Crystal record: Rb2Fe6O7 (Pnnm)

The starting structure is that of K2Zn6O7 (P42nm), with Zn replaced by Fe, and K replaced by Rb.

Method
VASP relaxed the atoms and the lattice in PBE+U, with PBE PAW potentials (O, Fe_pv, Rb_sv), a 520 eV cutoff, Gaussian smearing of 0.05 eV, U = 5.3 eV on Fe d and 2×2×6 k-points along the computed cell's own vectors. r2SCAN was run once at that geometry, with no U, from the same starting spins. The spins are collinear and spin–orbit coupling is left out, so no moment has an orbital part. An atom's moment is the part within a sphere round it, so the atoms' moments needn't add up to the cell's. In a test, such moments on V to Ni lay typically 0.2 to 0.4 μB from measured ordered moments. In a test, a search of spin orders like the one below ended with antiparallel spins for three in four known antiferromagnets, and with parallel ones for seven in eight ferromagnets.

Computing times, on virtual CPUs of a shared Intel Xeon server
Method | k-points | Work | Runs | Total CPU time
PBE+U (VASP) | 2×2×6 | 1 cell of 30 atoms, relaxed | 11 | 24 h
r2SCAN (VASP) | 2×2×6 | 1 cell of 30 atoms, fixed geometry | 1 | 3.7 h
A total includes any relaxation, mostly from another method's geometry, and further runs for band edges, spin states, other properties or references, whose cells and meshes can differ.

The relaxed crystal lies within 0.1 Å of the higher symmetry P42/mnm. In a test of crystals so near a higher symmetry, about one in twenty had stopped over 1 meV per atom short of its minimum. The PBE+U formation energy is against the pure elements, each relaxed by the same method but with no U on Fe. It includes the fitted corrections of Wang et al. (2021) that the Materials Project uses: −0.687 eV for each O and −2.256 eV for each Fe. In a test on known compounds, such values lay typically 0.05 eV per atom from measured enthalpies, and over 0.18 in one case of ten. It doesn't show whether the crystal is stable against other compounds.

Structure
The crystal is orthorhombic (Pnnm). Its 30-atom cell in extended XYZ format, in Å:
30
Lattice="10.8653 0 0 0 10.8972 0 0 0 3.7033" pbc="T T T"
O 0.265 3.527 1.855
O 1.953 5.702 0.003
O 3.48 0.253 1.855
O 8.912 5.196 0.003
O 7.516 3.366 1.855
O 5.433 5.449 0.003
O 2.083 2.082 0.003
O 3.349 7.531 1.855
O 8.782 8.815 0.003
O 10.6 7.37 1.855
O 5.168 8.976 0.003
O 0 0 1.855
O 7.386 10.644 1.855
O 5.698 1.921 0.003
Fe 6.465 1.593 1.855
Fe 1.032 3.856 0.003
Fe 9.482 9.544 1.855
Fe 1.566 6.48 1.855
Fe 6.816 4.096 0.003
Fe 9.833 7.041 0.003
Fe 1.383 1.353 1.855
Fe 3.867 1.031 0.003
Fe 4.05 6.802 0.003
Fe 4.401 9.305 1.855
Fe 6.999 9.866 0.003
Fe 9.299 4.418 1.855
Rb 3.905 3.918 1.855
Rb 9.338 1.53 0.003
Rb 6.96 6.979 1.855
Rb 1.527 9.367 0.003

Spin moments in μB, in the same order of atoms:
PBE+U: 0.05 0.06 −0.06 −0.06 0.04 0.00 0.04 −0.04 −0.04 −0.05 −0.05 0.00 0.06 0.05 3.69 3.69 −3.69 3.70 3.69 −3.69 3.69 −3.70 −3.69 −3.69 3.70 −3.70 0.00 0.00 0.00 0.00
r2SCAN: −0.08 −0.14 0.14 0.14 −0.08 0.00 −0.08 0.08 0.08 0.08 0.08 0.00 −0.14 −0.08 −3.53 −3.53 3.52 −3.56 −3.52 3.52 −3.52 3.56 3.52 3.52 −3.56 3.56 0.00 0.00 0.00 0.00

Results
Net spin moment of the 30-atom cell: PBE+U gives 0.00 μB, r2SCAN gives 0.02 μB
Formation energy: PBE+U gives −1.461 eV/atom
Volume: PBE+U gives 14.62 Å³ per atom

In PBE+U the state given has antiparallel spins that cancel, and a gap at the computed k-points. Its spins started with sizes of 5 μB on Fe. The crystal was first relaxed from a start with parallel spins, and two other patterns of signs were then tried at that geometry. The lower lay 26 meV per atom of Fe below the first state, so it was relaxed in its turn and is the one given. The first had parallel spins, with a net moment of 48.00 μB for this cell. An order that wasn't tried may lie lower. The relaxation kept the symmetry of the atoms and their starting spins. Any distortions of under 0.02 Å were then averaged out. The crystal started in the space group P42nm and ended in Pnnm. That change may belong to this one state at 0 K, and need not be seen in a sample.